Relaxed structures: IrAg8

One point defect at a time was put into IrAg8: Ag vacancy (next to 10 Ag and 2 Ir); Ag vacancy (next to 11 Ag and 1 Ir). The perfect cell has 27 atoms. Its lattice was held, and the atoms relaxed.

IrAg8 (I4/mmm), relaxed in r2SCAN (VASP):
{"group": "I4/mmm", "cell": {"a": 8.583, "c": 4.123}, "sites": [["Ag", "8h", 0.1642, 0.1642, 0.5], ["Ag", "8i", 0, 0.3307, 0], ["Ir", "2a", 0, 0, 0]]}

IrAg8 (I4/mmm), relaxed in PBEsol (VASP):
{"group": "I4/mmm", "cell": {"a": 8.487, "c": 4.064}, "sites": [["Ag", "8h", 0.1646, 0.1646, 0.5], ["Ag", "8i", 0, 0.3311, 0], ["Ir", "2a", 0, 0, 0]]}

A neutral Ag vacancy (next to 10 Ag and 2 Ir) in IrAg8 (I4/mmm), 27-atom cell, relaxed in r2SCAN (VASP):
{"group": "Fmm2", "cell": {"a": 12.138, "b": 12.368, "c": 12.138}, "sites": [["Ag", "4a", 0, 0, 0.3336], ["Ag", "8c", 0, 0.1651, 0.8361], ["Ag", "8c", 0, 0.1663, 0.1632], ["Ag", "8d", 0.1521, 0, 0.5061], ["Ag", "8d", 0.164, 0, 0.8336], ["Ag", "8d", 0.1686, 0, 0.1646], ["Ag", "16e", 0.1603, 0.1645, 0.6654], ["Ag", "16e", 0.1663, 0.1661, 0.3339], ["Ag", "16e", 0.1671, 0.1652, 0.0005], ["Ir", "4a", 0, 0, 0.0006], ["Ir", "8c", 0, 0.1705, 0.4974]]}

A neutral Ag vacancy (next to 10 Ag and 2 Ir) in IrAg8 (I4/mmm), 27-atom cell, relaxed in PBEsol (VASP):
{"group": "Fmm2", "cell": {"a": 12.002, "b": 12.191, "c": 12.002}, "sites": [["Ag", "4a", 0, 0, 0.3337], ["Ag", "8c", 0, 0.1651, 0.8356], ["Ag", "8c", 0, 0.1663, 0.1637], ["Ag", "8d", 0.1538, 0, 0.5054], ["Ag", "8d", 0.1643, 0, 0.8336], ["Ag", "8d", 0.1683, 0, 0.1649], ["Ag", "16e", 0.1609, 0.1646, 0.6655], ["Ag", "16e", 0.1663, 0.1663, 0.3338], ["Ag", "16e", 0.1672, 0.1652, 0.0004], ["Ir", "4a", 0, 0, 0.0004], ["Ir", "8c", 0, 0.1699, 0.4979]]}

A neutral Ag vacancy (next to 11 Ag and 1 Ir) in IrAg8 (I4/mmm), 27-atom cell, relaxed in r2SCAN (VASP):
{"group": "Imm2", "cell": {"a": 8.583, "b": 12.368, "c": 8.583}, "sites": [["Ag", "2a", 0, 0, 0.3341], ["Ag", "4c", 0.1643, 0.5, 0.836], ["Ag", "4c", 0.1667, 0.5, 0.1634], ["Ag", "4c", 0.1696, 0.5, 0.5005], ["Ag", "4d", 0, 0.3314, 0.6696], ["Ag", "4d", 0, 0.334, 0.3303], ["Ag", "8e", 0.1615, 0.1618, 0.8337], ["Ag", "8e", 0.1648, 0.1676, 0.1647], ["Ag", "8e", 0.1685, 0.1662, 0.5004], ["Ir", "2a", 0, 0, 0.0047], ["Ir", "4d", 0, 0.333, 0.9985]]}

A neutral Ag vacancy (next to 11 Ag and 1 Ir) in IrAg8 (I4/mmm), 27-atom cell, relaxed in PBEsol (VASP):
{"group": "Imm2", "cell": {"a": 8.487, "b": 12.191, "c": 8.487}, "sites": [["Ag", "2a", 0, 0, 0.3343], ["Ag", "4c", 0.1645, 0.5, 0.8356], ["Ag", "4c", 0.167, 0.5, 0.1638], ["Ag", "4c", 0.1693, 0.5, 0.5005], ["Ag", "4d", 0, 0.3316, 0.6692], ["Ag", "4d", 0, 0.334, 0.3306], ["Ag", "8e", 0.1619, 0.1621, 0.8335], ["Ag", "8e", 0.1651, 0.1675, 0.165], ["Ag", "8e", 0.1681, 0.1661, 0.5005], ["Ir", "2a", 0, 0, 0.0038], ["Ir", "4d", 0, 0.3329, 0.9986]]}
